Magnetic moments of K3Na3MnO4 (P63mc)

The starting structure is that of Na6MnO4 (P63mc), with the Na on one of its sites replaced by K.

VASP relaxed the atoms and the lattice in PBE+U, with PBE PAW potentials (O, Na_pv, K_sv, Mn_pv), a 520 eV cutoff, Gaussian smearing of 0.05 eV, U = 3.9 eV on Mn d and 3×3×4 k-points along the computed cell's own vectors. r2SCAN was run once at that geometry, with no U, from the same starting spins. The spins are collinear and spin–orbit coupling is left out, so no moment has an orbital part. An atom's moment is the part within a sphere round it, so the atoms' moments needn't add up to the cell's. In a test, such moments on V to Ni lay typically 0.2 to 0.4 μB from measured ordered moments. In a test, a search of spin orders like the one below ended with antiparallel spins for three in four known antiferromagnets, and with parallel ones for seven in eight ferromagnets.

Computing times, on virtual CPUs of a shared Intel Xeon server
Method | k-points | Work | Runs | Total CPU time
PBE+U (VASP) | 3×3×4 | 1 cell of 22 atoms, relaxed | 5 | 61 min
r2SCAN (VASP) | 3×3×4 | 1 cell of 22 atoms, fixed geometry | 1 | 38 min
A total includes any relaxation, mostly from another method's geometry, and further runs for band edges, spin states, other properties or references, whose cells and meshes can differ.

The PBE+U formation energy is against the pure elements, each relaxed by the same method but with no U on Mn. It includes the fitted corrections of Wang et al. (2021) that the Materials Project uses: −0.687 eV for each O and −1.668 eV for each Mn. In a test on known compounds, such values lay typically 0.05 eV per atom from measured enthalpies, and over 0.18 in one case of ten. It doesn't show whether the crystal is stable against other compounds.

The crystal is hexagonal (P63mc). Its 22-atom cell in POSCAR format:
K3Na3MnO4
1.0
8.0652 0 0
-4.0326 6.9847 0
0 0 6.578
O Na K Mn
8 6 6 2
Direct
0.6667 0.3333 0.9412
0.3333 0.6667 0.4412
0.1851 0.8149 0.8422
0.3703 0.1851 0.3422
0.8149 0.6297 0.3422
0.1851 0.3703 0.8422
0.6297 0.8149 0.8422
0.8149 0.1851 0.3422
0.1372 0.8628 0.4783
0.2745 0.1372 0.9783
0.8628 0.7256 0.9783
0.8628 0.1372 0.9783
0.7256 0.8628 0.4783
0.1372 0.2745 0.4783
0.5351 0.0702 0.6465
0.4649 0.5351 0.1465
0.9298 0.4649 0.6465
0.5351 0.4649 0.6465
0.0702 0.5351 0.1465
0.4649 0.9298 0.1465
0.6667 0.3333 0.2512
0.3333 0.6667 0.7512

Spin moments in μB, in the same order of atoms:
PBE+U: 0.04 −0.04 −0.02 0.02 0.02 −0.02 −0.02 0.02 0.00 0.00 0.00 0.00 0.00 0.00 0.00 0.00 0.00 0.00 0.00 0.00 4.49 −4.49
r2SCAN: 0.08 −0.08 −0.04 0.04 0.04 −0.04 −0.04 0.04 0.00 0.00 0.00 0.00 0.00 0.00 0.00 0.00 0.00 0.00 0.00 0.00 4.35 −4.35

Net spin moment of the 22-atom cell: PBE+U gives 0.00 μB, r2SCAN gives 0.00 μB
Formation energy: PBE+U gives −1.458 eV/atom
Volume: PBE+U gives 16.84 Å³ per atom

In PBE+U the state given has antiparallel spins that cancel, and a gap at the computed k-points. Its spins started with sizes of 5 μB on Mn. The crystal was first relaxed from a start with parallel spins, and one other pattern of signs was then tried at that geometry. That lay 4 meV per atom of Mn below the first state, so it was relaxed in its turn and is the one given. The first had parallel spins, with a net moment of 10.00 μB for this cell. So small a difference leaves the true order open. The relaxation kept the symmetry of the atoms and their starting spins. Any distortions of under 0.02 Å were then averaged out.